Relaxed structures: Nb4AsP3

Biaxial strain was applied to Nb4AsP3 in the (001) plane. Positive strain is tensile. Indices refer to the conventional cell of the ordered crystal (C2). On the tetragonal axes of the simpler crystal in which P and As aren't told apart, (001) is of the type {110}. The atoms and the rest of the lattice relaxed, so that the only stress is the imposed one.

Nb4AsP3 (C2), relaxed in LDA (VASP):
{"group": "C2", "cell": {"a": 4.718, "b": 11.312, "c": 4.718, "beta": 90.4}, "sites": [["As", "2b", 0, 0.9163, 0.5], ["Nb", "2a", 0, 0.0019, 0], ["Nb", "2b", 0, 0.5016, 0.5], ["Nb", "4c", 0.2448, 0.2477, 0.755], ["P", "2a", 0, 0.4186, 0], ["P", "4c", 0.248, 0.6678, 0.748]]}

Nb4AsP3 (C2), -1% biaxial strain in the (001) plane, relaxed in LDA (VASP):
{"group": "C2", "cell": {"a": 4.671, "b": 11.199, "c": 4.738, "beta": 90.42}, "sites": [["As", "2b", 0, 0.9165, 0.5], ["Nb", "2a", 0, 0.0015, 0], ["Nb", "2b", 0, 0.5015, 0.5], ["Nb", "4c", 0.2448, 0.2476, 0.7551], ["P", "2a", 0, 0.4188, 0], ["P", "4c", 0.2479, 0.668, 0.7481]]}

Nb4AsP3 (C2), -2% biaxial strain in the (001) plane, relaxed in LDA (VASP):
{"group": "C2", "cell": {"a": 4.623, "b": 11.085, "c": 4.758, "beta": 90.44}, "sites": [["As", "2b", 0, 0.9167, 0.5], ["Nb", "2a", 0, 0.0012, 0], ["Nb", "2b", 0, 0.5014, 0.5], ["Nb", "4c", 0.2448, 0.2474, 0.7551], ["P", "2a", 0, 0.4189, 0], ["P", "4c", 0.2477, 0.6682, 0.7483]]}

Nb4AsP3 (C2), -3% biaxial strain in the (001) plane, relaxed in LDA (VASP):
{"group": "C2", "cell": {"a": 4.576, "b": 10.972, "c": 4.779, "beta": 90.47}, "sites": [["As", "2b", 0, 0.9168, 0.5], ["Nb", "2a", 0, 0.0008, 0], ["Nb", "2b", 0, 0.5013, 0.5], ["Nb", "4c", 0.2448, 0.2473, 0.7552], ["P", "2a", 0, 0.4191, 0], ["P", "4c", 0.2475, 0.6684, 0.7484]]}

Nb4AsP3 (C2), -3% biaxial strain in the (001) plane, other dimensions held, relaxed in LDA (VASP):
{"group": "C2", "cell": {"a": 4.576, "b": 10.972, "c": 4.718, "beta": 90.39}, "sites": [["As", "2b", 0, 0.9167, 0.5], ["Nb", "2a", 0, 0.0011, 0], ["Nb", "2b", 0, 0.5013, 0.5], ["Nb", "4c", 0.2448, 0.2473, 0.7551], ["P", "2a", 0, 0.4191, 0], ["P", "4c", 0.2476, 0.6684, 0.7482]]}
